Relaxed structures: B4N2PAs

A uniaxial stress strained B4N2PAs along [0001]. Positive strain is tensile. Indices refer to the conventional cell of the ordered crystal (R3m). The atoms and the rest of the lattice relaxed, so that the only stress is the imposed one.

B4N2PAs (R3m), relaxed in HSE06:
{"group": "R3m", "cell": {"a": 2.954, "c": 28.956}, "sites": [["As", "3a", 0, 0, 0.0578], ["B", "3a", 0, 0, 0.2504], ["B", "3a", 0, 0, 0.5123], ["B", "3a", 0, 0, 0.7534], ["B", "3a", 0, 0, 0.9868], ["N", "3a", 0, 0, 0.3033], ["N", "3a", 0, 0, 0.5665], ["P", "3a", 0, 0, 0.8194]]}

B4N2PAs (R3m), relaxed in PBEsol:
{"group": "R3m", "cell": {"a": 2.951, "c": 29.036}, "sites": [["As", "3a", 0, 0, 0.0576], ["B", "3a", 0, 0, 0.2503], ["B", "3a", 0, 0, 0.5125], ["B", "3a", 0, 0, 0.7537], ["B", "3a", 0, 0, 0.9867], ["N", "3a", 0, 0, 0.3033], ["N", "3a", 0, 0, 0.5666], ["P", "3a", 0, 0, 0.8194]]}

B4N2PAs (R3m), -0.5% uniaxial strain along [0001], relaxed in HSE06:
{"group": "R3m", "cell": {"a": 2.956, "c": 28.812}, "sites": [["As", "3a", 0, 0, 0.0579], ["B", "3a", 0, 0, 0.2504], ["B", "3a", 0, 0, 0.5122], ["B", "3a", 0, 0, 0.7533], ["B", "3a", 0, 0, 0.9868], ["N", "3a", 0, 0, 0.3034], ["N", "3a", 0, 0, 0.5666], ["P", "3a", 0, 0, 0.8194]]}

B4N2PAs (R3m), -0.5% uniaxial strain along [0001], relaxed in PBEsol:
{"group": "R3m", "cell": {"a": 2.954, "c": 28.891}, "sites": [["As", "3a", 0, 0, 0.9424], ["B", "3a", 0, 0, 0.0133], ["B", "3a", 0, 0, 0.2465], ["B", "3a", 0, 0, 0.4876], ["B", "3a", 0, 0, 0.7497], ["N", "3a", 0, 0, 0.4334], ["N", "3a", 0, 0, 0.6966], ["P", "3a", 0, 0, 0.1806]]}

B4N2PAs (R3m), -0.5% uniaxial strain along [0001], relaxed in r2SCAN:
{"group": "R3m", "cell": {"a": 2.973, "c": 28.864}, "sites": [["As", "3a", 0, 0, 0.058], ["B", "3a", 0, 0, 0.2505], ["B", "3a", 0, 0, 0.5119], ["B", "3a", 0, 0, 0.7532], ["B", "3a", 0, 0, 0.9872], ["N", "3a", 0, 0, 0.3034], ["N", "3a", 0, 0, 0.5664], ["P", "3a", 0, 0, 0.8194]]}

B4N2PAs (R3m), -1% uniaxial strain along [0001], relaxed in HSE06:
{"group": "R3m", "cell": {"a": 2.959, "c": 28.667}, "sites": [["As", "3a", 0, 0, 0.0579], ["B", "3a", 0, 0, 0.2504], ["B", "3a", 0, 0, 0.5122], ["B", "3a", 0, 0, 0.7532], ["B", "3a", 0, 0, 0.9869], ["N", "3a", 0, 0, 0.3035], ["N", "3a", 0, 0, 0.5666], ["P", "3a", 0, 0, 0.8194]]}

B4N2PAs (R3m), -1% uniaxial strain along [0001], relaxed in PBEsol:
{"group": "R3m", "cell": {"a": 2.957, "c": 28.745}, "sites": [["As", "3a", 0, 0, 0.0576], ["B", "3a", 0, 0, 0.2503], ["B", "3a", 0, 0, 0.5123], ["B", "3a", 0, 0, 0.7534], ["B", "3a", 0, 0, 0.9868], ["N", "3a", 0, 0, 0.3035], ["N", "3a", 0, 0, 0.5667], ["P", "3a", 0, 0, 0.8194]]}

B4N2PAs (R3m), -1% uniaxial strain along [0001], relaxed in r2SCAN:
{"group": "R3m", "cell": {"a": 2.975, "c": 28.719}, "sites": [["As", "3a", 0, 0, 0.058], ["B", "3a", 0, 0, 0.2505], ["B", "3a", 0, 0, 0.5118], ["B", "3a", 0, 0, 0.7531], ["B", "3a", 0, 0, 0.9872], ["N", "3a", 0, 0, 0.3035], ["N", "3a", 0, 0, 0.5665], ["P", "3a", 0, 0, 0.8194]]}

B4N2PAs (R3m), -1.5% uniaxial strain along [0001], relaxed in HSE06:
{"group": "R3m", "cell": {"a": 2.961, "c": 28.522}, "sites": [["As", "3a", 0, 0, 0.0579], ["B", "3a", 0, 0, 0.2504], ["B", "3a", 0, 0, 0.5121], ["B", "3a", 0, 0, 0.7531], ["B", "3a", 0, 0, 0.9869], ["N", "3a", 0, 0, 0.3036], ["N", "3a", 0, 0, 0.5667], ["P", "3a", 0, 0, 0.8194]]}

B4N2PAs (R3m), -1.5% uniaxial strain along [0001], relaxed in PBEsol:
{"group": "R3m", "cell": {"a": 2.96, "c": 28.6}, "sites": [["As", "3a", 0, 0, 0.0577], ["B", "3a", 0, 0, 0.2503], ["B", "3a", 0, 0, 0.5122], ["B", "3a", 0, 0, 0.7533], ["B", "3a", 0, 0, 0.9868], ["N", "3a", 0, 0, 0.3036], ["N", "3a", 0, 0, 0.5667], ["P", "3a", 0, 0, 0.8194]]}

B4N2PAs (R3m), -1.5% uniaxial strain along [0001], relaxed in r2SCAN:
{"group": "R3m", "cell": {"a": 2.977, "c": 28.574}, "sites": [["As", "3a", 0, 0, 0.942], ["B", "3a", 0, 0, 0.0128], ["B", "3a", 0, 0, 0.247], ["B", "3a", 0, 0, 0.4882], ["B", "3a", 0, 0, 0.7495], ["N", "3a", 0, 0, 0.4335], ["N", "3a", 0, 0, 0.6964], ["P", "3a", 0, 0, 0.1807]]}

B4N2PAs (R3m), -1.5% uniaxial strain along [0001], other dimensions held, relaxed in HSE06:
{"group": "R3m", "cell": {"a": 2.954, "c": 28.522}, "sites": [["As", "3a", 0, 0, 0.0578], ["B", "3a", 0, 0, 0.2504], ["B", "3a", 0, 0, 0.5121], ["B", "3a", 0, 0, 0.7532], ["B", "3a", 0, 0, 0.9868], ["N", "3a", 0, 0, 0.3036], ["N", "3a", 0, 0, 0.5667], ["P", "3a", 0, 0, 0.8194]]}

B4N2PAs (R3m), -1.5% uniaxial strain along [0001], other dimensions held, relaxed in PBEsol:
{"group": "R3m", "cell": {"a": 2.951, "c": 28.6}, "sites": [["As", "3a", 0, 0, 0.9424], ["B", "3a", 0, 0, 0.0132], ["B", "3a", 0, 0, 0.2466], ["B", "3a", 0, 0, 0.4877], ["B", "3a", 0, 0, 0.7497], ["N", "3a", 0, 0, 0.4332], ["N", "3a", 0, 0, 0.6964], ["P", "3a", 0, 0, 0.1807]]}

B4N2PAs (R3m), -1.5% uniaxial strain along [0001], other dimensions held, relaxed in r2SCAN:
{"group": "R3m", "cell": {"a": 2.971, "c": 28.574}, "sites": [["As", "3a", 0, 0, 0.058], ["B", "3a", 0, 0, 0.2505], ["B", "3a", 0, 0, 0.5118], ["B", "3a", 0, 0, 0.753], ["B", "3a", 0, 0, 0.9872], ["N", "3a", 0, 0, 0.3036], ["N", "3a", 0, 0, 0.5666], ["P", "3a", 0, 0, 0.8193]]}
